Relaxed structures: InGa3Al4N2P6

Shear strain was applied to InGa3Al4N2P6 between [100] and [010]. The strain is the decrease of the right angle between them, in hundredths of a radian. Indices refer to the conventional cell of the ordered crystal (Cm). On the hexagonal axes of the simpler crystal in which Ga and In aren't told apart, [010] is of the type <11-20>. Only the atoms relaxed in the strained cells.

InGa3Al4N2P6 (Cm), +1.2% shear strain between [100] and [010], relaxed in r2SCAN (VASP):
16
Lattice="-0.0223 -3.7322 0 -1.6513 -0.0099 6.3055 -11.0924 1.7993 -6.2995" pbc="T T T"
Ga -8.584 -0.054 -4.476
In -11.402 -1.933 -4.113
N -9.31 -1.921 -3.565
Al -5.812 -1.908 -2.653
Ga -9.447 -1.915 -1.354
Ga -12.154 -0.067 -0.966
P -7.153 -1.912 -0.755
N -10.253 -0.068 -0.477
Al -3.238 -1.891 0.245
Al -6.581 -0.047 0.506
P -0.949 -1.867 0.737
P -4.292 -0.022 1.129
P -7.95 -0.051 2.376
Al -4.03 -0.028 3.45
P -1.764 -0.002 4.144
P -5.173 -1.891 4.248

InGa3Al4N2P6 (Cm), +1.2% shear strain between [100] and [010], relaxed in PBEsol (VASP):
16
Lattice="-0.0223 -3.7228 0 -1.6482 -0.0099 6.29 -11.094 1.7948 -6.2899" pbc="T T T"
Ga -8.596 -0.054 -4.475
In -11.401 -1.925 -4.103
N -9.311 -1.916 -3.56
Al -5.819 -1.905 -2.652
Ga -9.453 -1.911 -1.361
Ga -12.136 -0.067 -0.965
P -7.163 -1.909 -0.758
N -10.245 -0.066 -0.478
Al -3.233 -1.887 0.241
Al -6.576 -0.049 0.501
P -0.942 -1.859 0.731
P -4.291 -0.022 1.128
P -7.96 -0.052 2.359
Al -4.021 -0.028 3.445
P -1.756 -0.001 4.144
P -5.177 -1.886 4.232

InGa3Al4N2P6 (Cm), +2.4% shear strain between [100] and [010], relaxed in r2SCAN (VASP):
16
Lattice="-0.0447 -3.7322 0 -1.6513 -0.0198 6.3055 -11.0812 1.7325 -6.2995" pbc="T T T"
Ga -8.584 -0.109 -4.479
In -11.413 -1.999 -4.114
N -9.322 -1.976 -3.565
Al -5.823 -1.949 -2.654
Ga -9.457 -1.961 -1.357
Ga -12.154 -0.141 -0.966
P -7.163 -1.957 -0.756
N -10.255 -0.138 -0.475
Al -3.25 -1.915 0.246
Al -6.581 -0.093 0.505
P -0.961 -1.865 0.737
P -4.293 -0.043 1.131
P -7.95 -0.101 2.375
Al -4.03 -0.057 3.451
P -1.763 -0.009 4.144
P -5.184 -1.916 4.25

InGa3Al4N2P6 (Cm), +2.4% shear strain between [100] and [010], relaxed in PBEsol (VASP):
16
Lattice="-0.0447 -3.7228 0 -1.6482 -0.0198 6.29 -11.0828 1.7282 -6.2899" pbc="T T T"
Ga -8.596 -0.11 -4.477
In -11.412 -1.991 -4.103
N -9.323 -1.971 -3.56
Al -5.83 -1.949 -2.653
Ga -9.463 -1.959 -1.363
Ga -12.136 -0.134 -0.965
P -7.174 -1.957 -0.76
N -10.246 -0.134 -0.476
Al -3.245 -1.912 0.242
Al -6.576 -0.098 0.5
P -0.954 -1.857 0.731
P -4.291 -0.043 1.13
P -7.96 -0.105 2.358
Al -4.021 -0.056 3.447
P -1.756 -0.002 4.143
P -5.189 -1.91 4.233

InGa3Al4N2P6 (Cm), +3.6% shear strain between [100] and [010], relaxed in r2SCAN (VASP):
16
Lattice="-0.067 -3.7322 0 -1.6513 -0.0297 6.3055 -11.07 1.6657 -6.2995" pbc="T T T"
Ga -8.584 -0.164 -4.483
In -11.424 -2.064 -4.113
N -9.333 -2.028 -3.563
Al -5.832 -1.99 -2.657
Ga -9.465 -2.002 -1.36
Ga -12.155 -0.218 -0.963
P -7.172 -2.001 -0.759
N -10.257 -0.21 -0.468
Al -3.262 -1.939 0.247
Al -6.58 -0.139 0.504
P -0.974 -1.863 0.738
P -4.294 -0.064 1.132
P -7.95 -0.15 2.372
Al -4.03 -0.085 3.452
P -1.763 -0.019 4.145
P -5.195 -1.941 4.251

InGa3Al4N2P6 (Cm), +3.6% shear strain between [100] and [010], relaxed in PBEsol (VASP):
16
Lattice="-0.067 -3.7228 0 -1.6482 -0.0297 6.29 -11.0717 1.6615 -6.2899" pbc="T T T"
Ga -8.596 -0.166 -4.483
In -11.423 -2.053 -4.104
N -9.334 -2.025 -3.56
Al -5.84 -1.993 -2.655
Ga -9.471 -2.006 -1.366
Ga -12.137 -0.206 -0.964
P -7.183 -2.004 -0.762
N -10.248 -0.204 -0.471
Al -3.257 -1.936 0.245
Al -6.575 -0.148 0.499
P -0.967 -1.851 0.732
P -4.292 -0.064 1.132
P -7.961 -0.157 2.356
Al -4.021 -0.084 3.449
P -1.756 -0.006 4.144
P -5.201 -1.933 4.236
